Relaxed structures: Ta2NbN3

A uniaxial stress strained Ta2NbN3 along [010]. Positive strain is tensile. Indices refer to the conventional cell of the ordered crystal (Pmm2). On the hexagonal axes of the simpler crystal in which Nb and Ta aren't told apart, [010] is of the type <10-10>. The atoms and the rest of the lattice relaxed, so that the only stress is the imposed one.

Ta2NbN3 (Pmm2), +1% uniaxial strain along [010], relaxed in PBEsol (Quantum ESPRESSO):
{"group": "Pmm2", "cell": {"a": 2.888, "b": 9.072, "c": 5.167}, "sites": [["N", "1a", 0, 0, 0.6082], ["N", "1b", 0, 0.5, 0.1082], ["N", "2g", 0, 0.1949, 0.1974], ["N", "2g", 0, 0.3035, 0.6928], ["Nb", "2h", 0.5, 0.3335, 0.0003], ["Ta", "1a", 0, 0, 0.0023], ["Ta", "1b", 0, 0.5, 0.5], ["Ta", "2h", 0.5, 0.1662, 0.5001]]}

Ta2NbN3 (Pmm2), +2% uniaxial strain along [010], relaxed in PBEsol (Quantum ESPRESSO):
{"group": "Pmm2", "cell": {"a": 2.884, "b": 9.162, "c": 5.149}, "sites": [["N", "1a", 0, 0, 0.6081], ["N", "1b", 0, 0.5, 0.1081], ["N", "2g", 0, 0.1946, 0.1967], ["N", "2g", 0, 0.3037, 0.692], ["Nb", "2h", 0.5, 0.3337, 0.0006], ["Ta", "1a", 0, 0, 0.0033], ["Ta", "1b", 0, 0.5, 0.501], ["Ta", "2h", 0.5, 0.1659, 0.5005]]}

Ta2NbN3 (Pmm2), +3% uniaxial strain along [010], relaxed in PBEsol (Quantum ESPRESSO):
{"group": "Pmm2", "cell": {"a": 2.881, "b": 9.252, "c": 5.13}, "sites": [["N", "1a", 0, 0, 0.6079], ["N", "1b", 0, 0.5, 0.1079], ["N", "2g", 0, 0.1943, 0.196], ["N", "2g", 0, 0.3039, 0.6913], ["Nb", "2h", 0.5, 0.3339, 0.0008], ["Ta", "1a", 0, 0, 0.0043], ["Ta", "1b", 0, 0.5, 0.502], ["Ta", "2h", 0.5, 0.1656, 0.5008]]}

Ta2NbN3 (Pmm2), +3% uniaxial strain along [010], other dimensions held, relaxed in PBEsol (Quantum ESPRESSO):
{"group": "Pmm2", "cell": {"a": 2.892, "b": 9.252, "c": 5.188}, "sites": [["N", "1a", 0, 0, 0.6092], ["N", "1b", 0, 0.5, 0.1093], ["N", "2g", 0, 0.1939, 0.1964], ["N", "2g", 0, 0.3042, 0.6912], ["Nb", "2h", 0.5, 0.3337, 0.0005], ["Ta", "1a", 0, 0, 0.0035], ["Ta", "1b", 0, 0.5, 0.501], ["Ta", "2h", 0.5, 0.1658, 0.5005]]}
